Crystal record: GdPd9P5 (P63/mmc)

The starting structure is that of SrNi9P5 (P63/mmc), with Sr replaced by Gd, and Ni replaced by Pd.

Method
VASP relaxed the atoms and the lattice in PBE+U, with PBE PAW potentials (P, Pd, Gd), a 520 eV cutoff, Gaussian smearing of 0.1 eV, U = 6 eV on Gd f and 4×4×2 k-points along the computed cell's own vectors. The spins are collinear and spin–orbit coupling is left out, so no moment has an orbital part. An atom's moment is the part within a sphere round it, so the atoms' moments needn't add up to the cell's. In a test, a search of spin orders like the one below ended with antiparallel spins for three in four known antiferromagnets, and with parallel ones for seven in eight ferromagnets.

Computing times, on virtual CPUs of a shared Intel Xeon server
Method | k-points | Work | Runs | Total CPU time
PBE+U (VASP) | 4×4×2 | 1 cell of 30 atoms, relaxed | 5 | 14 h
A total includes any relaxation, mostly from another method's geometry, and further runs for band edges, spin states, other properties or references, whose cells and meshes can differ.

A machine-learned potential finds that the relaxed structure, once disturbed, distorts and gains about 45 meV per atom or more. The PBE+U formation energy is against the pure elements, each relaxed by the same method, and has no fitted corrections. In a test on known compounds, such values lay typically 0.05 eV per atom from measured enthalpies, and over 0.18 in one case of ten. It doesn't show whether the crystal is stable against other compounds.

Results
Net spin moment of the 30-atom cell: PBE+U gives 14.58 μB
Formation energy: PBE+U gives −0.488 eV/atom
Volume: PBE+U gives 16.98 Å³ per atom

In PBE+U the state given has parallel spins, and no gap or one of under 0.1 eV. Its spins started with sizes of 7 μB on Gd. The crystal was first relaxed from a start with parallel spins, and one other pattern of signs was then tried at that geometry. The first state is the one given. The other had antiparallel spins that cancel, and lay within 1 meV per atom of Gd of it, above or below. So small a difference leaves the true order open. The relaxation kept the symmetry of the atoms and their starting spins. Any distortions of under 0.02 Å were then averaged out.

Structure
The crystal is hexagonal, P63/mmc (No. 194), with a = 6.950 Å, c = 12.180 Å. These and the sites are of the conventional cell, and the computed one has 30 atoms.

Element | Site | Position | Spin moment in PBE+U (μB)
P | 6h | 0.3602, 0.1801, 1/4 | 0.00
P | 4f | 1/3, 2/3, 0.0531 | −0.01
Pd | 12k | 0.5314, 0.0628, 0.1053 | 0.00
Pd | 6h | 0.1929, 0.3857, 1/4 | 0.00
Gd | 2a | 0, 0, 0 | 6.96